Relaxed structures: La2TiIr4Ge3

In La2TiIr4Ge3, one Ir atom in 12 (site 1 of 3) was replaced by Mn, Co or Cu. All runs used one cell of 30 atoms, in which the atoms and the lattice relaxed.

La2TiIr4Ge3 (C222), relaxed in r2SCAN:
{"group": "C222", "cell": {"a": 5.929, "b": 5.93, "c": 10.7}, "sites": [["Ge", "2b", 0, 0.5, 0], ["Ge", "4k", 0.25, 0.25, 0.3742], ["Ir", "2c", 0, 0.5, 0.5], ["Ir", "2d", 0, 0, 0.5], ["Ir", "4k", 0.25, 0.25, 0.1381], ["La", "4k", 0.25, 0.25, 0.7459], ["Ti", "2a", 0, 0, 0]]}

La2TiIr4Ge3 (C222), relaxed in PBEsol:
{"group": "C222", "cell": {"a": 5.882, "b": 5.883, "c": 10.644}, "sites": [["Ge", "2b", 0, 0.5, 0], ["Ge", "4k", 0.25, 0.25, 0.6272], ["Ir", "2c", 0, 0.5, 0.5], ["Ir", "2d", 0, 0, 0.5], ["Ir", "4k", 0.25, 0.25, 0.8616], ["La", "4k", 0.25, 0.25, 0.2542], ["Ti", "2a", 0, 0, 0]]}

La2TiIr4Ge3 (started in C222), relaxed in r2SCAN+rVV10:
{"group": "P-4m2", "cell": {"a": 4.178, "c": 10.664}, "sites": [["Ge", "1b", 0.5, 0.5, 0], ["Ge", "2g", 0, 0.5, 0.3739], ["Ir", "1c", 0.5, 0.5, 0.5], ["Ir", "1d", 0, 0, 0.5], ["Ir", "2g", 0, 0.5, 0.1384], ["La", "2g", 0, 0.5, 0.7459], ["Ti", "1a", 0, 0, 0]]}

Mn substituting for Ir (site 1 of 3) in La2TiIr4Ge3 (C222), 1 in 12, spin-polarized, relaxed in r2SCAN:
{"group": "C222", "cell": {"a": 5.906, "b": 17.716, "c": 10.815}, "sites": [["Ge", "2b", 0, 0.5, 0], ["Ge", "4g", 0, 0.168, 0], ["Ge", "4k", 0.25, 0.25, 0.3786], ["Ge", "8l", 0.2454, 0.0827, 0.6316], ["Ir", "2d", 0, 0, 0.5], ["Ir", "4h", 0, 0.1646, 0.5], ["Ir", "4h", 0, 0.3376, 0.5], ["Ir", "4k", 0.25, 0.25, 0.1412], ["Ir", "8l", 0.2481, 0.0847, 0.865], ["La", "4k", 0.25, 0.25, 0.7395], ["La", "8l", 0.2499, 0.4159, 0.2515], ["Mn", "2c", 0, 0.5, 0.5], ["Ti", "2a", 0, 0, 0], ["Ti", "4g", 0, 0.3317, 0]]}

Mn substituting for Ir (site 1 of 3) in La2TiIr4Ge3 (C222), 1 in 12, spin-polarized, relaxed in PBEsol:
{"group": "C222", "cell": {"a": 5.847, "b": 17.571, "c": 10.732}, "sites": [["Ge", "2b", 0, 0.5, 0], ["Ge", "4g", 0, 0.1681, 0], ["Ge", "4k", 0.25, 0.25, 0.3775], ["Ge", "8l", 0.248, 0.4191, 0.6304], ["Ir", "2d", 0, 0, 0.5], ["Ir", "4h", 0, 0.1642, 0.5], ["Ir", "4h", 0, 0.3372, 0.5], ["Ir", "4k", 0.25, 0.25, 0.1423], ["Ir", "8l", 0.2487, 0.0846, 0.8638], ["La", "4k", 0.25, 0.25, 0.7388], ["La", "8l", 0.2494, 0.0837, 0.2525], ["Mn", "2c", 0, 0.5, 0.5], ["Ti", "2a", 0, 0, 0], ["Ti", "4g", 0, 0.3318, 0]]}

Mn substituting for Ir (site 1 of 3) in La2TiIr4Ge3 (C222), 1 in 12, spin-polarized, relaxed in r2SCAN+rVV10:
{"group": "C222", "cell": {"a": 5.88, "b": 17.649, "c": 10.786}, "sites": [["Ge", "2b", 0, 0.5, 0], ["Ge", "4g", 0, 0.1681, 0], ["Ge", "4k", 0.25, 0.25, 0.3783], ["Ge", "8l", 0.246, 0.0825, 0.6317], ["Ir", "2d", 0, 0, 0.5], ["Ir", "4h", 0, 0.1647, 0.5], ["Ir", "4h", 0, 0.3377, 0.5], ["Ir", "4k", 0.25, 0.25, 0.1416], ["Ir", "8l", 0.2481, 0.0847, 0.8648], ["La", "4k", 0.25, 0.25, 0.7396], ["La", "8l", 0.2496, 0.4161, 0.2518], ["Mn", "2c", 0, 0.5, 0.5], ["Ti", "2a", 0, 0, 0], ["Ti", "4g", 0, 0.3317, 0]]}

Co substituting for Ir (site 1 of 3) in La2TiIr4Ge3 (C222), 1 in 12, relaxed in r2SCAN:
{"group": "C222", "cell": {"a": 5.903, "b": 17.713, "c": 10.716}, "sites": [["Co", "2c", 0, 0.5, 0.5], ["Ge", "2b", 0, 0.5, 0], ["Ge", "4g", 0, 0.1669, 0], ["Ge", "4k", 0.25, 0.25, 0.3761], ["Ge", "8l", 0.2414, 0.4198, 0.6242], ["Ir", "2d", 0, 0, 0.5], ["Ir", "4h", 0, 0.1648, 0.5], ["Ir", "4h", 0, 0.3347, 0.5], ["Ir", "4k", 0.25, 0.25, 0.1398], ["Ir", "8l", 0.2496, 0.0836, 0.8614], ["La", "4k", 0.25, 0.25, 0.7427], ["La", "8l", 0.2474, 0.0837, 0.2547], ["Ti", "2a", 0, 0, 0], ["Ti", "4g", 0, 0.3331, 0]]}

Co substituting for Ir (site 1 of 3) in La2TiIr4Ge3 (C222), 1 in 12, relaxed in PBEsol:
{"group": "C222", "cell": {"a": 5.855, "b": 17.572, "c": 10.657}, "sites": [["Co", "2c", 0, 0.5, 0.5], ["Ge", "2b", 0, 0.5, 0], ["Ge", "4g", 0, 0.1669, 0], ["Ge", "4k", 0.25, 0.25, 0.3747], ["Ge", "8l", 0.2404, 0.42, 0.6253], ["Ir", "2d", 0, 0, 0.5], ["Ir", "4h", 0, 0.1648, 0.5], ["Ir", "4h", 0, 0.3345, 0.5], ["Ir", "4k", 0.25, 0.25, 0.1401], ["Ir", "8l", 0.2496, 0.0836, 0.8609], ["La", "4k", 0.25, 0.25, 0.7428], ["La", "8l", 0.247, 0.0838, 0.2545], ["Ti", "2a", 0, 0, 0], ["Ti", "4g", 0, 0.3331, 0]]}

Co substituting for Ir (site 1 of 3) in La2TiIr4Ge3 (C222), 1 in 12, relaxed in r2SCAN+rVV10:
{"group": "C222", "cell": {"a": 5.882, "b": 17.651, "c": 10.68}, "sites": [["Co", "2c", 0, 0.5, 0.5], ["Ge", "2b", 0, 0.5, 0], ["Ge", "4g", 0, 0.167, 0], ["Ge", "4k", 0.25, 0.25, 0.3758], ["Ge", "8l", 0.2411, 0.4199, 0.6244], ["Ir", "2d", 0, 0, 0.5], ["Ir", "4h", 0, 0.1648, 0.5], ["Ir", "4h", 0, 0.3346, 0.5], ["Ir", "4k", 0.25, 0.25, 0.1401], ["Ir", "8l", 0.2496, 0.0836, 0.8612], ["La", "4k", 0.25, 0.25, 0.7427], ["La", "8l", 0.2473, 0.0837, 0.2547], ["Ti", "2a", 0, 0, 0], ["Ti", "4g", 0, 0.3331, 0]]}

Cu substituting for Ir (site 1 of 3) in La2TiIr4Ge3 (C222), 1 in 12, relaxed in r2SCAN:
{"group": "C222", "cell": {"a": 5.935, "b": 17.736, "c": 10.71}, "sites": [["Cu", "2c", 0, 0.5, 0.5], ["Ge", "2b", 0, 0.5, 0], ["Ge", "4g", 0, 0.1669, 0], ["Ge", "4k", 0.25, 0.25, 0.3743], ["Ge", "8l", 0.2488, 0.4175, 0.6267], ["Ir", "2d", 0, 0, 0.5], ["Ir", "4h", 0, 0.1654, 0.5], ["Ir", "4h", 0, 0.3337, 0.5], ["Ir", "4k", 0.25, 0.25, 0.1383], ["Ir", "8l", 0.2485, 0.0836, 0.8621], ["La", "4k", 0.25, 0.25, 0.7447], ["La", "8l", 0.2484, 0.0843, 0.2545], ["Ti", "2a", 0, 0, 0], ["Ti", "4g", 0, 0.3339, 0]]}

Cu substituting for Ir (site 1 of 3) in La2TiIr4Ge3 (C222), 1 in 12, relaxed in PBEsol:
{"group": "C222", "cell": {"a": 5.881, "b": 17.563, "c": 10.676}, "sites": [["Cu", "2c", 0, 0.5, 0.5], ["Ge", "2b", 0, 0.5, 0], ["Ge", "4g", 0, 0.167, 0], ["Ge", "4k", 0.25, 0.25, 0.3733], ["Ge", "8l", 0.2484, 0.4178, 0.6281], ["Ir", "2d", 0, 0, 0.5], ["Ir", "4h", 0, 0.1654, 0.5], ["Ir", "4h", 0, 0.3343, 0.5], ["Ir", "4k", 0.25, 0.25, 0.1391], ["Ir", "8l", 0.2485, 0.0837, 0.8619], ["La", "4k", 0.25, 0.25, 0.7445], ["La", "8l", 0.2484, 0.0842, 0.2541], ["Ti", "2a", 0, 0, 0], ["Ti", "4g", 0, 0.3337, 0]]}

Cu substituting for Ir (site 1 of 3) in La2TiIr4Ge3 (C222), 1 in 12, relaxed in r2SCAN+rVV10:
{"group": "C222", "cell": {"a": 5.914, "b": 17.669, "c": 10.678}, "sites": [["Cu", "2c", 0, 0.5, 0.5], ["Ge", "2b", 0, 0.5, 0], ["Ge", "4g", 0, 0.167, 0], ["Ge", "4k", 0.25, 0.25, 0.374], ["Ge", "8l", 0.2484, 0.4176, 0.6269], ["Ir", "2d", 0, 0, 0.5], ["Ir", "4h", 0, 0.1654, 0.5], ["Ir", "4h", 0, 0.3338, 0.5], ["Ir", "4k", 0.25, 0.25, 0.1386], ["Ir", "8l", 0.2484, 0.0836, 0.8619], ["La", "4k", 0.25, 0.25, 0.7446], ["La", "8l", 0.2484, 0.0842, 0.2545], ["Ti", "2a", 0, 0, 0], ["Ti", "4g", 0, 0.3339, 0]]}
